Relaxed structures: Ba4LaSn3O12

In Ba4LaSn3O12, one Sn atom in 6 was replaced by Ge or Bi. All runs used one cell of 40 atoms, in which the atoms and the lattice relaxed.

Ba4LaSn3O12 (Im-3m), relaxed in r2SCAN (our DFT code):
{"group": "Im-3m", "cell": {"a": 8.537}, "sites": [["Ba", "8c", 0.25, 0.25, 0.25], ["La", "2a", 0, 0, 0], ["O", "12d", 0, 0.25, 0.5], ["O", "12e", 0, 0, 0.2691], ["Sn", "6b", 0, 0, 0.5]]}

Ba4LaSn3O12 (Im-3m), relaxed in optPBE-vdW (VASP):
{"group": "Im-3m", "cell": {"a": 8.627}, "sites": [["Ba", "8c", 0.25, 0.25, 0.25], ["La", "2a", 0, 0, 0], ["O", "12d", 0, 0.25, 0.5], ["O", "12e", 0, 0, 0.2678], ["Sn", "6b", 0, 0, 0.5]]}

Ba4LaSn3O12 (Im-3m), relaxed in r2SCAN+SOC (our DFT code):
{"group": "Im-3m", "cell": {"a": 8.536}, "sites": [["Ba", "8c", 0.25, 0.25, 0.25], ["La", "2a", 0, 0, 0], ["O", "12d", 0, 0.25, 0.5], ["O", "12e", 0, 0, 0.2691], ["Sn", "6b", 0, 0, 0.5]]}

Ba4LaSn3O12 (Im-3m), relaxed in HSE06 (our DFT code):
{"group": "Im-3m", "cell": {"a": 8.519}, "sites": [["Ba", "8c", 0.25, 0.25, 0.25], ["La", "2a", 0, 0, 0], ["O", "12d", 0, 0.25, 0.5], ["O", "12e", 0, 0, 0.2691], ["Sn", "6b", 0, 0, 0.5]]}

Ba4LaSn3O12 (Im-3m), relaxed in HISS (our DFT code):
{"group": "Im-3m", "cell": {"a": 8.451}, "sites": [["Ba", "8c", 0.25, 0.25, 0.25], ["La", "2a", 0, 0, 0], ["O", "12d", 0, 0.25, 0.5], ["O", "12e", 0, 0, 0.2686], ["Sn", "6b", 0, 0, 0.5]]}

Ge substituting for Sn in Ba4LaSn3O12 (Im-3m), 1 in 6, relaxed in r2SCAN (our DFT code):
{"group": "P4/mmm", "cell": {"a": 8.502, "c": 8.443}, "sites": [["Ba", "8r", 0.2487, 0.2487, 0.2518], ["Ge", "1b", 0, 0, 0.5], ["La", "1a", 0, 0, 0], ["La", "1d", 0.5, 0.5, 0.5], ["O", "2g", 0, 0, 0.284], ["O", "2h", 0.5, 0.5, 0.2318], ["O", "4i", 0, 0.5, 0.2516], ["O", "4l", 0, 0.2675, 0], ["O", "4m", 0, 0.2381, 0.5], ["O", "4n", 0.249, 0.5, 0], ["O", "4o", 0.2301, 0.5, 0.5], ["Sn", "1c", 0.5, 0.5, 0], ["Sn", "2e", 0, 0.5, 0.5], ["Sn", "2f", 0, 0.5, 0]]}

Ge substituting for Sn in Ba4LaSn3O12 (Im-3m), 1 in 6, relaxed in PBEsol (our DFT code):
{"group": "P4/mmm", "cell": {"a": 8.466, "c": 8.412}, "sites": [["Ba", "8r", 0.2485, 0.2485, 0.252], ["Ge", "1b", 0, 0, 0.5], ["La", "1a", 0, 0, 0], ["La", "1d", 0.5, 0.5, 0.5], ["O", "2g", 0, 0, 0.2818], ["O", "2h", 0.5, 0.5, 0.2332], ["O", "4i", 0, 0.5, 0.2515], ["O", "4l", 0, 0.2662, 0], ["O", "4m", 0, 0.2382, 0.5], ["O", "4n", 0.2491, 0.5, 0], ["O", "4o", 0.2316, 0.5, 0.5], ["Sn", "1c", 0.5, 0.5, 0], ["Sn", "2e", 0, 0.5, 0.5], ["Sn", "2f", 0, 0.5, 0]]}

Ge substituting for Sn in Ba4LaSn3O12 (Im-3m), 1 in 6, relaxed in optPBE-vdW (VASP):
{"group": "P4/mmm", "cell": {"a": 8.591, "c": 8.534}, "sites": [["Ba", "8r", 0.2485, 0.2485, 0.252], ["Ge", "1b", 0, 0, 0.5], ["La", "1a", 0, 0, 0], ["La", "1d", 0.5, 0.5, 0.5], ["O", "2g", 0, 0, 0.2821], ["O", "2h", 0.5, 0.5, 0.2329], ["O", "4i", 0, 0.5, 0.2515], ["O", "4l", 0, 0.2662, 0], ["O", "4m", 0, 0.2384, 0.5], ["O", "4n", 0.249, 0.5, 0], ["O", "4o", 0.2315, 0.5, 0.5], ["Sn", "1c", 0.5, 0.5, 0], ["Sn", "2e", 0, 0.5, 0.5], ["Sn", "2f", 0, 0.5, 0]]}

Ge substituting for Sn in Ba4LaSn3O12 (Im-3m), 1 in 6, relaxed in r2SCAN+SOC (our DFT code):
{"group": "P4/mmm", "cell": {"a": 8.501, "c": 8.443}, "sites": [["Ba", "8r", 0.2488, 0.2488, 0.2517], ["Ge", "1b", 0, 0, 0.5], ["La", "1a", 0, 0, 0], ["La", "1d", 0.5, 0.5, 0.5], ["O", "2g", 0, 0, 0.284], ["O", "2h", 0.5, 0.5, 0.2318], ["O", "4i", 0, 0.5, 0.2516], ["O", "4l", 0, 0.2675, 0], ["O", "4m", 0, 0.238, 0.5], ["O", "4n", 0.2491, 0.5, 0], ["O", "4o", 0.2301, 0.5, 0.5], ["Sn", "1c", 0.5, 0.5, 0], ["Sn", "2e", 0, 0.5, 0.5], ["Sn", "2f", 0, 0.5, 0]]}

Ge substituting for Sn in Ba4LaSn3O12 (Im-3m), 1 in 6, relaxed in HSE06 (our DFT code):
{"group": "P4/mmm", "cell": {"a": 8.485, "c": 8.42}, "sites": [["Ba", "8r", 0.251, 0.251, 0.2515], ["Ge", "1b", 0, 0, 0.5], ["La", "1a", 0, 0, 0], ["La", "1d", 0.5, 0.5, 0.5], ["O", "2g", 0, 0, 0.2847], ["O", "2h", 0.5, 0.5, 0.232], ["O", "4i", 0, 0.5, 0.2519], ["O", "4l", 0, 0.2673, 0], ["O", "4m", 0, 0.2373, 0.5], ["O", "4n", 0.2489, 0.5, 0], ["O", "4o", 0.2301, 0.5, 0.5], ["Sn", "1c", 0.5, 0.5, 0], ["Sn", "2e", 0, 0.5, 0.5], ["Sn", "2f", 0, 0.5, 0]]}

Ge substituting for Sn in Ba4LaSn3O12 (Im-3m), 1 in 6, relaxed in HISS (our DFT code):
{"group": "P4/mmm", "cell": {"a": 8.441, "c": 8.368}, "sites": [["Ba", "8r", 0.2512, 0.2512, 0.2507], ["Ge", "1b", 0, 0, 0.5], ["La", "1a", 0, 0, 0], ["La", "1d", 0.5, 0.5, 0.5], ["O", "2g", 0, 0, 0.2857], ["O", "2h", 0.5, 0.5, 0.2318], ["O", "4i", 0, 0.5, 0.2519], ["O", "4l", 0, 0.2679, 0], ["O", "4m", 0, 0.2371, 0.5], ["O", "4n", 0.2492, 0.5, 0], ["O", "4o", 0.2293, 0.5, 0.5], ["Sn", "1c", 0.5, 0.5, 0], ["Sn", "2e", 0, 0.5, 0.5], ["Sn", "2f", 0, 0.5, 0]]}

Bi substituting for Sn in Ba4LaSn3O12 (Im-3m), 1 in 6, relaxed in r2SCAN (our DFT code):
{"group": "P4/mmm", "cell": {"a": 8.549, "c": 8.562}, "sites": [["Ba", "8r", 0.2529, 0.2529, 0.2471], ["Bi", "1b", 0, 0, 0.5], ["La", "1a", 0, 0, 0], ["La", "1d", 0.5, 0.5, 0.5], ["O", "2g", 0, 0, 0.2652], ["O", "2h", 0.5, 0.5, 0.231], ["O", "4i", 0, 0.5, 0.2505], ["O", "4l", 0, 0.2689, 0], ["O", "4m", 0, 0.25, 0.5], ["O", "4n", 0.2504, 0.5, 0], ["O", "4o", 0.2307, 0.5, 0.5], ["Sn", "1c", 0.5, 0.5, 0], ["Sn", "2e", 0, 0.5, 0.5], ["Sn", "2f", 0, 0.5, 0]]}

Bi substituting for Sn in Ba4LaSn3O12 (Im-3m), 1 in 6, relaxed in PBEsol (our DFT code):
{"group": "P4/mmm", "cell": {"a": 8.516, "c": 8.528}, "sites": [["Ba", "8r", 0.2532, 0.2532, 0.2466], ["Bi", "1b", 0, 0, 0.5], ["La", "1a", 0, 0, 0], ["La", "1d", 0.5, 0.5, 0.5], ["O", "2g", 0, 0, 0.2635], ["O", "2h", 0.5, 0.5, 0.2324], ["O", "4i", 0, 0.5, 0.2504], ["O", "4l", 0, 0.2675, 0], ["O", "4m", 0, 0.2503, 0.5], ["O", "4n", 0.2504, 0.5, 0], ["O", "4o", 0.2321, 0.5, 0.5], ["Sn", "1c", 0.5, 0.5, 0], ["Sn", "2e", 0, 0.5, 0.5], ["Sn", "2f", 0, 0.5, 0]]}

Bi substituting for Sn in Ba4LaSn3O12 (Im-3m), 1 in 6, relaxed in optPBE-vdW (VASP):
{"group": "P4/mmm", "cell": {"a": 8.64, "c": 8.656}, "sites": [["Ba", "8r", 0.253, 0.253, 0.2469], ["Bi", "1b", 0, 0, 0.5], ["La", "1a", 0, 0, 0], ["La", "1d", 0.5, 0.5, 0.5], ["O", "2g", 0, 0, 0.2631], ["O", "2h", 0.5, 0.5, 0.2323], ["O", "4i", 0, 0.5, 0.2505], ["O", "4l", 0, 0.2676, 0], ["O", "4m", 0, 0.2504, 0.5], ["O", "4n", 0.2504, 0.5, 0], ["O", "4o", 0.232, 0.5, 0.5], ["Sn", "1c", 0.5, 0.5, 0], ["Sn", "2e", 0, 0.5, 0.5], ["Sn", "2f", 0, 0.5, 0]]}

Bi substituting for Sn in Ba4LaSn3O12 (Im-3m), 1 in 6, relaxed in r2SCAN+SOC (our DFT code):
{"group": "P4/mmm", "cell": {"a": 8.549, "c": 8.56}, "sites": [["Ba", "8r", 0.2528, 0.2528, 0.2473], ["Bi", "1b", 0, 0, 0.5], ["La", "1a", 0, 0, 0], ["La", "1d", 0.5, 0.5, 0.5], ["O", "2g", 0, 0, 0.2652], ["O", "2h", 0.5, 0.5, 0.231], ["O", "4i", 0, 0.5, 0.2505], ["O", "4l", 0, 0.2689, 0], ["O", "4m", 0, 0.25, 0.5], ["O", "4n", 0.2504, 0.5, 0], ["O", "4o", 0.2306, 0.5, 0.5], ["Sn", "1c", 0.5, 0.5, 0], ["Sn", "2e", 0, 0.5, 0.5], ["Sn", "2f", 0, 0.5, 0]]}

Bi substituting for Sn in Ba4LaSn3O12 (Im-3m), 1 in 6, relaxed in HSE06 (our DFT code):
{"group": "P4/mmm", "cell": {"a": 8.528, "c": 8.54}, "sites": [["Ba", "8r", 0.2522, 0.2522, 0.2472], ["Bi", "1b", 0, 0, 0.5], ["La", "1a", 0, 0, 0], ["La", "1d", 0.5, 0.5, 0.5], ["O", "2g", 0, 0, 0.266], ["O", "2h", 0.5, 0.5, 0.231], ["O", "4i", 0, 0.5, 0.2505], ["O", "4l", 0, 0.2688, 0], ["O", "4m", 0, 0.249, 0.5], ["O", "4n", 0.2504, 0.5, 0], ["O", "4o", 0.2306, 0.5, 0.5], ["Sn", "1c", 0.5, 0.5, 0], ["Sn", "2e", 0, 0.5, 0.5], ["Sn", "2f", 0, 0.5, 0]]}

Bi substituting for Sn in Ba4LaSn3O12 (Im-3m), 1 in 6, relaxed in HISS (our DFT code):
{"group": "P4/mmm", "cell": {"a": 8.47, "c": 8.485}, "sites": [["Ba", "8r", 0.2532, 0.2532, 0.2468], ["Bi", "1b", 0, 0, 0.5], ["La", "1a", 0, 0, 0], ["La", "1d", 0.5, 0.5, 0.5], ["O", "2g", 0, 0, 0.2673], ["O", "2h", 0.5, 0.5, 0.2307], ["O", "4i", 0, 0.5, 0.2503], ["O", "4l", 0, 0.2688, 0], ["O", "4m", 0, 0.2489, 0.5], ["O", "4n", 0.2502, 0.5, 0], ["O", "4o", 0.2304, 0.5, 0.5], ["Sn", "1c", 0.5, 0.5, 0], ["Sn", "2e", 0, 0.5, 0.5], ["Sn", "2f", 0, 0.5, 0]]}
